Crystal record: EuCu2Zn3 (Pnma)

The starting structure is that of SrZn5 (Pnma), with Sr replaced by Eu, and the Zn on one of its sites replaced by Cu.

VASP relaxed the atoms and the lattice in PBE+U, with PBE PAW potentials (Cu, Zn, Eu), a 520 eV cutoff, Gaussian smearing of 0.1 eV, U = 6 eV on Eu f and 2×5×4 k-points along the computed cell's own vectors. The spins are collinear and spin–orbit coupling is left out, so no moment has an orbital part. An atom's moment is the part within a sphere round it, so the atoms' moments needn't add up to the cell's. In a test, a search of spin orders like the one below ended with antiparallel spins for three in four known antiferromagnets, and with parallel ones for seven in eight ferromagnets.

Computing times, on virtual CPUs of a shared Intel Xeon server
Method | k-points | Work | Runs | Total CPU time
PBE+U (VASP) | 2×5×4 | 1 cell of 24 atoms, relaxed | 5 | 57 h
A total includes any relaxation, mostly from another method's geometry, and further runs for band edges, spin states, other properties or references, whose cells and meshes can differ.

The PBE+U formation energy is against the pure elements, each relaxed by the same method, and has no fitted corrections. In a test on known compounds, such values lay typically 0.05 eV per atom from measured enthalpies, and over 0.18 in one case of ten. It doesn't show whether the crystal is stable against other compounds.

Net spin moment of the 24-atom cell: PBE+U gives 29.15 μB
Formation energy: PBE+U gives −0.205 eV/atom
Volume: PBE+U gives 18.19 Å³ per atom

In PBE+U the state given has parallel spins, and no gap or one of under 0.1 eV. Its spins started with sizes of 7 μB on Eu. The crystal was first relaxed from a start with parallel spins, and two other patterns of signs were then tried at that geometry. The first state is the one given. The nearest other had antiparallel spins that cancel, and lay 4 meV per atom of Eu above it. So small a difference leaves the true order open. The relaxation kept the symmetry of the atoms and their starting spins. Any distortions of under 0.02 Å were then averaged out.

The crystal is orthorhombic (Pnma). Its 24-atom cell in JSON:
{"lattice_angstrom": [[12.9206, 0.0, 0.0], [0.0, 5.1594, 0.0], [0.0, 0.0, 6.5477]], "species": ["Cu", "Cu", "Cu", "Cu", "Cu", "Cu", "Cu", "Cu", "Zn", "Zn", "Zn", "Zn", "Zn", "Zn", "Zn", "Zn", "Zn", "Zn", "Zn", "Zn", "Eu", "Eu", "Eu", "Eu"], "fractional": [[0.3565, 0.0005, 0.3467], [0.6435, 0.5005, 0.6533], [0.1435, 0.9995, 0.8467], [0.8565, 0.4995, 0.1533], [0.6435, 0.9995, 0.6533], [0.3565, 0.4995, 0.3467], [0.8565, 0.0005, 0.1533], [0.1435, 0.5005, 0.8467], [0.5182, 0.25, 0.4164], [0.4818, 0.75, 0.5836], [0.9818, 0.75, 0.9164], [0.0182, 0.25, 0.0836], [0.2157, 0.25, 0.1554], [0.7843, 0.75, 0.8446], [0.2843, 0.75, 0.6554], [0.7157, 0.25, 0.3446], [0.214, 0.25, 0.5516], [0.786, 0.75, 0.4484], [0.286, 0.75, 0.0516], [0.714, 0.25, 0.9484], [0.9155, 0.25, 0.6377], [0.0845, 0.75, 0.3623], [0.5845, 0.75, 0.1377], [0.4155, 0.25, 0.8623]]}

Spin moments in μB, in the same order of atoms:
PBE+U: 0.00 0.00 0.00 0.00 0.00 0.00 0.00 0.00 0.01 0.01 0.01 0.01 0.00 0.00 0.00 0.00 0.01 0.01 0.01 0.01 6.75 6.75 6.75 6.75